Relaxed structures: Sr5Sn3

In Sr5Sn3, one Sn atom in 12 (8-fold site) was replaced by Si, As or Sb. All runs used one cell of 32 atoms, in which the atoms and the lattice relaxed.

Sr5Sn3 (Fmmm), relaxed in CAM-B3LYP:
{"group": "Fmmm", "cell": {"a": 12.167, "b": 12.168, "c": 16.506}, "sites": [["Sn", "8f", 0.25, 0.25, 0.25], ["Sn", "8g", 0.1192, 0, 0.5], ["Sn", "8h", 0, 0.1192, 0], ["Sr", "8e", 0.25, 0.25, 0], ["Sr", "16m", 0, 0.1812, 0.3621], ["Sr", "16n", 0.1812, 0, 0.1379]]}

Si substituting for Sn (8-fold site) in Sr5Sn3 (Fmmm), 1 in 12, relaxed in r2SCAN:
{"group": "C222", "cell": {"a": 12.098, "b": 16.43, "c": 12.105}, "sites": [["Si", "2b", 0, 0.5, 0], ["Sn", "2a", 0, 0, 0], ["Sn", "2c", 0, 0.5, 0.5], ["Sn", "2d", 0, 0, 0.5], ["Sn", "4k", 0.25, 0.25, 0.6312], ["Sn", "4k", 0.25, 0.25, 0.8707], ["Sn", "8l", 0.1302, 0.2496, 0.2493], ["Sr", "4g", 0, 0.2361, 0], ["Sr", "4h", 0, 0.2559, 0.5], ["Sr", "8l", 0.0708, 0.3916, 0.7582], ["Sr", "8l", 0.0725, 0.1082, 0.7464], ["Sr", "8l", 0.2392, 0.3924, 0.0711], ["Sr", "8l", 0.2485, 0.1092, 0.4284]]}

Si substituting for Sn (8-fold site) in Sr5Sn3 (Fmmm), 1 in 12, relaxed in PBEsol:
{"group": "C222", "cell": {"a": 11.909, "b": 16.236, "c": 11.919}, "sites": [["Si", "2b", 0, 0.5, 0], ["Sn", "2a", 0, 0, 0], ["Sn", "2c", 0, 0.5, 0.5], ["Sn", "2d", 0, 0, 0.5], ["Sn", "4k", 0.25, 0.25, 0.6302], ["Sn", "4k", 0.25, 0.25, 0.8716], ["Sn", "8l", 0.1291, 0.2495, 0.2494], ["Sr", "4g", 0, 0.2379, 0], ["Sr", "4h", 0, 0.255, 0.5], ["Sr", "8l", 0.0724, 0.3934, 0.7579], ["Sr", "8l", 0.0744, 0.1065, 0.7471], ["Sr", "8l", 0.2398, 0.3942, 0.0728], ["Sr", "8l", 0.2488, 0.1075, 0.4267]]}

Si substituting for Sn (8-fold site) in Sr5Sn3 (Fmmm), 1 in 12, relaxed in r2SCAN+D3(BJ):
{"group": "C222", "cell": {"a": 12.035, "b": 16.273, "c": 12.041}, "sites": [["Si", "2b", 0, 0.5, 0], ["Sn", "2a", 0, 0, 0], ["Sn", "2c", 0, 0.5, 0.5], ["Sn", "2d", 0, 0, 0.5], ["Sn", "4k", 0.25, 0.25, 0.6311], ["Sn", "4k", 0.25, 0.25, 0.8708], ["Sn", "8l", 0.13, 0.2495, 0.2493], ["Sr", "4g", 0, 0.2367, 0], ["Sr", "4h", 0, 0.2556, 0.5], ["Sr", "8l", 0.0711, 0.3922, 0.7581], ["Sr", "8l", 0.073, 0.1076, 0.7466], ["Sr", "8l", 0.2394, 0.393, 0.0715], ["Sr", "8l", 0.2486, 0.1087, 0.428]]}

Si substituting for Sn (8-fold site) in Sr5Sn3 (Fmmm), 1 in 12, relaxed in CAM-B3LYP:
{"group": "C222", "cell": {"a": 12.125, "b": 16.457, "c": 12.129}, "sites": [["Si", "2b", 0, 0.5, 0], ["Sn", "2a", 0, 0, 0], ["Sn", "2c", 0, 0.5, 0.5], ["Sn", "2d", 0, 0, 0.5], ["Sn", "4k", 0.25, 0.25, 0.6311], ["Sn", "4k", 0.25, 0.25, 0.8701], ["Sn", "8l", 0.1306, 0.25, 0.2493], ["Sr", "4g", 0, 0.23, 0], ["Sr", "4h", 0, 0.2609, 0.5], ["Sr", "8l", 0.0678, 0.3884, 0.7602], ["Sr", "8l", 0.0698, 0.1114, 0.7436], ["Sr", "8l", 0.2363, 0.3892, 0.0679], ["Sr", "8l", 0.2464, 0.1121, 0.4311]]}

As substituting for Sn (8-fold site) in Sr5Sn3 (Fmmm), 1 in 12, relaxed in r2SCAN:
{"group": "C222", "cell": {"a": 12.122, "b": 16.315, "c": 12.129}, "sites": [["As", "2b", 0, 0.5, 0], ["Sn", "2a", 0, 0, 0], ["Sn", "2c", 0, 0.5, 0.5], ["Sn", "2d", 0, 0, 0.5], ["Sn", "4k", 0.25, 0.25, 0.6306], ["Sn", "4k", 0.25, 0.25, 0.8715], ["Sn", "8l", 0.1296, 0.2506, 0.2484], ["Sr", "4g", 0, 0.2302, 0], ["Sr", "4h", 0, 0.2558, 0.5], ["Sr", "8l", 0.0721, 0.3907, 0.7561], ["Sr", "8l", 0.0738, 0.1078, 0.7445], ["Sr", "8l", 0.2387, 0.3921, 0.072], ["Sr", "8l", 0.2481, 0.1091, 0.4272]]}

As substituting for Sn (8-fold site) in Sr5Sn3 (Fmmm), 1 in 12, relaxed in PBEsol:
{"group": "C222", "cell": {"a": 11.971, "b": 16.044, "c": 11.979}, "sites": [["As", "2b", 0, 0.5, 0], ["Sn", "2a", 0, 0, 0], ["Sn", "2c", 0, 0.5, 0.5], ["Sn", "2d", 0, 0, 0.5], ["Sn", "4k", 0.25, 0.25, 0.6299], ["Sn", "4k", 0.25, 0.25, 0.8723], ["Sn", "8l", 0.1288, 0.2504, 0.2486], ["Sr", "4g", 0, 0.2325, 0], ["Sr", "4h", 0, 0.2548, 0.5], ["Sr", "8l", 0.0731, 0.3922, 0.7559], ["Sr", "8l", 0.0752, 0.1065, 0.7455], ["Sr", "8l", 0.2395, 0.3936, 0.0733], ["Sr", "8l", 0.2486, 0.1078, 0.4261]]}

As substituting for Sn (8-fold site) in Sr5Sn3 (Fmmm), 1 in 12, relaxed in r2SCAN+D3(BJ):
{"group": "C222", "cell": {"a": 12.058, "b": 16.153, "c": 12.065}, "sites": [["As", "2b", 0, 0.5, 0], ["Sn", "2a", 0, 0, 0], ["Sn", "2c", 0, 0.5, 0.5], ["Sn", "2d", 0, 0, 0.5], ["Sn", "4k", 0.25, 0.25, 0.6304], ["Sn", "4k", 0.25, 0.25, 0.8716], ["Sn", "8l", 0.1294, 0.2506, 0.2483], ["Sr", "4g", 0, 0.2309, 0], ["Sr", "4h", 0, 0.2557, 0.5], ["Sr", "8l", 0.0725, 0.3915, 0.7561], ["Sr", "8l", 0.0741, 0.1073, 0.7448], ["Sr", "8l", 0.2391, 0.3928, 0.0723], ["Sr", "8l", 0.2482, 0.1086, 0.4269]]}

Sb substituting for Sn (8-fold site) in Sr5Sn3 (Fmmm), 1 in 12, spin-polarized, relaxed in r2SCAN:
{"group": "C222", "cell": {"a": 12.181, "b": 16.311, "c": 12.183}, "sites": [["Sb", "2b", 0, 0.5, 0], ["Sn", "2a", 0, 0, 0], ["Sn", "2c", 0, 0.5, 0.5], ["Sn", "2d", 0, 0, 0.5], ["Sn", "4k", 0.25, 0.25, 0.6304], ["Sn", "4k", 0.25, 0.25, 0.871], ["Sn", "8l", 0.1297, 0.2519, 0.2495], ["Sr", "4g", 0, 0.2475, 0], ["Sr", "4h", 0, 0.2501, 0.5], ["Sr", "8l", 0.0725, 0.1088, 0.7489], ["Sr", "8l", 0.0744, 0.391, 0.7478], ["Sr", "8l", 0.2485, 0.1092, 0.0744], ["Sr", "8l", 0.2497, 0.1089, 0.4277]]}

Sb substituting for Sn (8-fold site) in Sr5Sn3 (Fmmm), 1 in 12, spin-polarized, relaxed in PBEsol:
{"group": "C222", "cell": {"a": 12.029, "b": 16.057, "c": 12.028}, "sites": [["Sb", "2b", 0, 0.5, 0], ["Sn", "2a", 0, 0, 0], ["Sn", "2c", 0, 0.5, 0.5], ["Sn", "2d", 0, 0, 0.5], ["Sn", "4k", 0.25, 0.25, 0.6294], ["Sn", "4k", 0.25, 0.25, 0.8714], ["Sn", "8l", 0.129, 0.2513, 0.2494], ["Sr", "4g", 0, 0.2469, 0], ["Sr", "4h", 0, 0.2496, 0.5], ["Sr", "8l", 0.0741, 0.1075, 0.7488], ["Sr", "8l", 0.0746, 0.392, 0.7483], ["Sr", "8l", 0.2492, 0.108, 0.0745], ["Sr", "8l", 0.2498, 0.1078, 0.4264]]}

Sb substituting for Sn (8-fold site) in Sr5Sn3 (Fmmm), 1 in 12, spin-polarized, relaxed in r2SCAN+D3(BJ):
{"group": "C222", "cell": {"a": 12.119, "b": 16.151, "c": 12.121}, "sites": [["Sb", "2b", 0, 0.5, 0], ["Sn", "2a", 0, 0, 0], ["Sn", "2c", 0, 0.5, 0.5], ["Sn", "2d", 0, 0, 0.5], ["Sn", "4k", 0.25, 0.25, 0.6304], ["Sn", "4k", 0.25, 0.25, 0.8712], ["Sn", "8l", 0.1296, 0.252, 0.2495], ["Sr", "4g", 0, 0.2477, 0], ["Sr", "4h", 0, 0.2503, 0.5], ["Sr", "8l", 0.0727, 0.1083, 0.749], ["Sr", "8l", 0.0748, 0.3917, 0.7479], ["Sr", "8l", 0.2483, 0.1085, 0.0748], ["Sr", "8l", 0.2496, 0.1084, 0.4275]]}
